Magnetic moments of MnCoPt2O6 (Cmmm)

The starting structure is that of MgPt3O6 (Cmmm), with the Pt on one of its sites replaced by Co, and Mg replaced by Mn.

Method
VASP relaxed the atoms and the lattice in PBE+U, with PBE PAW potentials (O, Mn_pv, Co, Pt), a 520 eV cutoff, Gaussian smearing of 0.05 eV, U = 3.9 eV on Mn d, U = 3.32 eV on Co d and 7×3×2 k-points along the computed cell's own vectors. r2SCAN was run once at that geometry, with no U, from the same starting spins. The spins are collinear and spin–orbit coupling is left out, so no moment has an orbital part. An atom's moment is the part within a sphere round it, so the atoms' moments needn't add up to the cell's. In a test, such moments on V to Ni lay typically 0.2 to 0.4 μB from measured ordered moments. In a test, a search of spin orders like the one below ended with antiparallel spins for three in four known antiferromagnets, and with parallel ones for seven in eight ferromagnets.

Computing times, on virtual CPUs of a shared Intel Xeon server
Method | k-points | Work | Runs | Total CPU time
PBE+U (VASP) | 7×3×2 | 1 cell of 20 atoms, relaxed | 18 | 5.9 h
r2SCAN (VASP) | 7×3×2 | 1 cell of 20 atoms, fixed geometry | 1 | 60 min
A total includes any relaxation, mostly from another method's geometry, and further runs for band edges, spin states, other properties or references, whose cells and meshes can differ.

The PBE+U formation energy is against the pure elements, each relaxed by the same method but with no U on Mn or Co. It includes the fitted corrections of Wang et al. (2021) that the Materials Project uses: −0.687 eV for each O, −1.668 eV for each Mn and −1.638 eV for each Co. In a test on known compounds, such values lay typically 0.05 eV per atom from measured enthalpies, and over 0.18 in one case of ten. It doesn't show whether the crystal is stable against other compounds.

Structure
The crystal is orthorhombic (Cmmm). Its 20-atom cell in JSON:
{"lattice_angstrom": [[0.0, 0.0, -3.2034], [-7.1416, 0.0, 0.0], [0.0, 10.1328, 0.0]], "species": ["O", "O", "O", "O", "O", "O", "O", "O", "O", "O", "O", "O", "Mn", "Mn", "Co", "Co", "Pt", "Pt", "Pt", "Pt"], "fractional": [[0.0024, 0.2017, 0.1286], [0.0024, 0.7979, 0.8698], [0.0024, 0.2017, 0.8698], [0.0024, 0.7979, 0.1286], [0.5024, 0.4998, 0.8481], [0.5024, 0.4998, 0.1503], [0.0024, 0.7017, 0.6286], [0.0024, 0.2979, 0.3698], [0.0024, 0.7017, 0.3698], [0.0024, 0.2979, 0.6286], [0.5024, 0.9998, 0.3481], [0.5024, 0.9998, 0.6503], [0.0024, 0.4998, 0.9992], [0.0024, 0.9998, 0.4992], [0.0024, 0.9998, 0.9992], [0.0024, 0.4998, 0.4992], [0.5024, 0.7498, 0.2492], [0.5024, 0.7498, 0.7492], [0.5024, 0.2498, 0.7492], [0.5024, 0.2498, 0.2492]]}

Spin moments in μB, in the same order of atoms:
PBE+U: 0.05 0.05 0.05 0.05 0.00 0.00 −0.05 −0.05 −0.05 −0.05 0.00 0.00 4.62 −4.62 2.62 −2.62 0.00 0.00 0.00 0.00
r2SCAN: 0.07 0.07 0.07 0.07 −0.01 −0.01 −0.07 −0.07 −0.07 −0.07 0.01 0.01 4.49 −4.49 2.42 −2.42 0.00 0.00 0.00 0.00

Results
Net spin moment of the 20-atom cell: PBE+U gives 0.00 μB, r2SCAN gives 0.01 μB
Formation energy: PBE+U gives −1.252 eV/atom
Volume: PBE+U gives 11.59 Å³ per atom

In PBE+U the state given has antiparallel spins that cancel, and a gap at the computed k-points. Its spins started with sizes of 5 μB on Mn and 4 μB on Co. The cell was doubled to hold this order. The crystal was first relaxed from a start with parallel spins, and two other patterns of signs were then tried at that geometry. The lower lay 1 meV per atom of Co or Mn below the first state, so it was relaxed in its turn and was taken further. The first had parallel spins, with a net moment of 15.72 μB for this cell. So small a difference leaves the true order open. While the symmetry was kept, the lowest of these states had partly filled d levels and no gap. So it was relaxed again with no symmetry, which lets the d orbitals fill otherwise. That lowered it by 8 meV per atom, and gave the structure and values here. The orders weren't compared again. Any distortions of under 0.02 Å were then averaged out.